Crystal record: AgInMn2O6 (C2/c)

The starting structure is that of AgTlV2O6 (C2/c), with V replaced by Mn, and Tl replaced by In.

VASP relaxed the atoms and the lattice in PBE+U, with PBE PAW potentials (O, Mn_pv, Ag, In_d), a 520 eV cutoff, Gaussian smearing of 0.05 eV, U = 3.9 eV on Mn d and 4×4×4 k-points along the computed cell's own vectors. r2SCAN was run once at that geometry, with no U, from the same starting spins. The spins are collinear and spin–orbit coupling is left out, so no moment has an orbital part. An atom's moment is the part within a sphere round it, so the atoms' moments needn't add up to the cell's. In a test, such moments on V to Ni lay typically 0.2 to 0.4 μB from measured ordered moments. In a test, a search of spin orders like the one below ended with antiparallel spins for three in four known antiferromagnets, and with parallel ones for seven in eight ferromagnets.

Computing times, on virtual CPUs of a shared Intel Xeon server
Method | k-points | Work | Runs | Total CPU time
PBE+U (VASP) | 4×4×4 | 1 cell of 20 atoms, relaxed | 7 | 2.6 h
r2SCAN (VASP) | 4×4×4 | 1 cell of 20 atoms, fixed geometry | 1 | 47 min
A total includes any relaxation, mostly from another method's geometry, and further runs for band edges, spin states, other properties or references, whose cells and meshes can differ.

The atoms moved far, or the cell changed much in shape, as it relaxed. So its bonds may not be those of the starting structure. The PBE+U formation energy is against the pure elements, each relaxed by the same method but with no U on Mn. It includes the fitted corrections of Wang et al. (2021) that the Materials Project uses: −0.687 eV for each O and −1.668 eV for each Mn. In a test on known compounds, such values lay typically 0.05 eV per atom from measured enthalpies, and over 0.18 in one case of ten. It doesn't show whether the crystal is stable against other compounds.

Net spin moment of the 20-atom cell: PBE+U gives 0.00 μB, r2SCAN gives 0.00 μB
Formation energy: PBE+U gives −1.557 eV/atom
Volume: PBE+U gives 12.55 Å³ per atom

In PBE+U the state given has antiparallel spins that cancel, and a gap at the computed k-points. Its spins started with sizes of 5 μB on Mn. The crystal was first relaxed from a start with parallel spins, and two other patterns of signs were then tried at that geometry. The lower lay 8 meV per atom of Mn below the first state, so it was relaxed in its turn and is the one given. The first had parallel spins, with a net moment of 16.00 μB for this cell. So small a difference leaves the true order open. The relaxation kept the symmetry of the atoms and their starting spins. Any distortions of under 0.02 Å were then averaged out.

The crystal is monoclinic (C2/c). Its 20-atom cell in extended XYZ format, in Å:
20
Lattice="5.991 -3.3797 -0.0118 5.991 3.3797 -0.0118 -1.6968 0 6.2027" pbc="T T T"
O 2.255 -0.661 3.976
O 7.182 -0.661 5.305
O 8.031 0.661 2.203
O 3.103 0.661 0.874
O 6.669 -1.009 0.76
O 4.465 -1.009 2.317
O 3.616 1.009 5.419
O 5.82 1.009 3.862
O 3.489 -2.633 5.093
O 5.948 -2.633 4.188
O 6.796 2.633 1.086
O 4.337 2.633 1.991
Mn 2.555 -0.877 1.846
Mn 8.579 -0.877 1.232
Mn 7.731 0.877 4.333
Mn 1.706 0.877 4.947
Ag 4.718 2.567 4.64
Ag 5.567 -2.567 1.539
In 4.718 -0.85 4.64
In 5.567 0.85 1.539

Spin moments in μB, in the same order of atoms:
PBE+U: 0.01 −0.01 −0.01 0.01 0.05 −0.05 −0.05 0.05 0.05 −0.05 −0.05 0.05 3.80 −3.80 −3.80 3.80 0.00 0.00 0.00 0.00
r2SCAN: 0.02 −0.02 −0.02 0.02 0.04 −0.04 −0.04 0.04 0.04 −0.04 −0.04 0.04 3.62 −3.62 −3.62 3.62 0.00 0.00 0.00 0.00